Relaxed structures: Bi3SbTe6

One point defect at a time was put into a sheet of Bi3SbTe6: Bi-on-Te antisite (site 2 of 6); Te vacancy (site 5 of 6). The perfect cell has 20 atoms. Its lattice was held, and the atoms relaxed.

A neutral Bi-on-Te antisite (site 2 of 6) in a sheet of Bi3SbTe6, 20-atom cell, spin-polarized, relaxed in PBEsol (GPAW):
20
Lattice="0 -8.6135 0 7.4728 4.3068 0 0 0 20.5174" pbc="T T F"
Te 2.489 -4.307 6.526
Te 6.233 -2.151 6.513
Te 2.478 0 6.529
Te 6.233 2.151 6.513
Bi 4.977 0 8.215
Bi 1.246 -6.459 8.288
Bi 4.992 -4.307 8.263
Bi 1.246 -2.154 8.288
Te 7.451 -4.307 10.259
Te 3.758 -2.146 10.303
Te 7.433 0 10.337
Te 3.758 2.146 10.303
Bi 2.48 -4.307 12.255
Sb 6.224 -2.129 12.331
Sb 6.224 2.129 12.331
Bi 2.526 0 12.358
Te 5.06 -4.307 13.947
Te 1.163 -6.456 13.992
Te 1.163 -2.158 13.992
Bi 5.07 0 14.117
